Relaxed structures: PdNi4

In PdNi4, every Ni atom was replaced by Fe, Co, Cu or Pt. Each began in the structure of PdNi4, and the atoms and the lattice relaxed within its symmetry.

PdNi4 (C2/m), spin-polarized, relaxed in r2SCAN (VASP):
{"group": "C2/m", "cell": {"a": 8.375, "b": 2.576, "c": 6.203, "beta": 120.34}, "sites": [["Ni", "4i", 0.1042, 0, 0.4123], ["Ni", "4i", 0.1918, 0.5, 0.7886], ["Pd", "2b", 0, 0.5, 0]]}

PdFe4 (started in C2/m), spin-polarized, relaxed in PBEsol (VASP) (doubtful: it relaxed to a cell whose proportions differ from the given one's by over 8%):
{"group": "I4/m", "cell": {"a": 6.511, "c": 2.841}, "sites": [["Fe", "8h", 0.1079, 0.6868, 0], ["Pd", "2b", 0, 0, 0.5]]}

PdCo4 (C2/m), spin-polarized, relaxed in r2SCAN (VASP):
{"group": "C2/m", "cell": {"a": 8.445, "b": 2.573, "c": 6.252, "beta": 120.15}, "sites": [["Co", "4i", 0.1056, 0, 0.4129], ["Co", "4i", 0.1903, 0.5, 0.7834], ["Pd", "2b", 0, 0.5, 0]]}

PdCu4 (C2/m), relaxed in r2SCAN (VASP):
{"group": "C2/m", "cell": {"a": 8.584, "b": 2.679, "c": 6.303, "beta": 122.27}, "sites": [["Cu", "4i", 0.1042, 0, 0.4108], ["Cu", "4i", 0.1928, 0.5, 0.7928], ["Pd", "2b", 0, 0.5, 0]]}

PdCu4 (C2/m), relaxed in PBEsol (VASP):
{"group": "C2/m", "cell": {"a": 8.536, "b": 2.658, "c": 6.272, "beta": 122.01}, "sites": [["Cu", "4i", 0.1038, 0, 0.4098], ["Cu", "4i", 0.1934, 0.5, 0.7933], ["Pd", "2b", 0, 0.5, 0]]}

PdPt4 (C2/m), relaxed in r2SCAN (VASP):
{"group": "C2/m", "cell": {"a": 9.236, "b": 2.781, "c": 6.811, "beta": 119.43}, "sites": [["Pd", "2b", 0, 0.5, 0], ["Pt", "4i", 0.1014, 0, 0.4029], ["Pt", "4i", 0.1999, 0.5, 0.8024]]}

PdFe4 (C2/m), held on the lattice of PdNi4, spin-polarized, relaxed in r2SCAN (VASP):
{"group": "C2/m", "cell": {"a": 8.375, "b": 2.576, "c": 6.203, "beta": 120.33}, "sites": [["Fe", "4i", 0.1022, 0, 0.407], ["Fe", "4i", 0.1971, 0.5, 0.7962], ["Pd", "2b", 0, 0.5, 0]]}

PdFe4 (C2/m), held on the lattice of PdNi4, spin-polarized, relaxed in PBEsol (VASP):
{"group": "C2/m", "cell": {"a": 8.343, "b": 2.553, "c": 6.165, "beta": 120.47}, "sites": [["Fe", "4i", 0.1043, 0, 0.409], ["Fe", "4i", 0.1945, 0.5, 0.7952], ["Pd", "2b", 0, 0.5, 0]]}
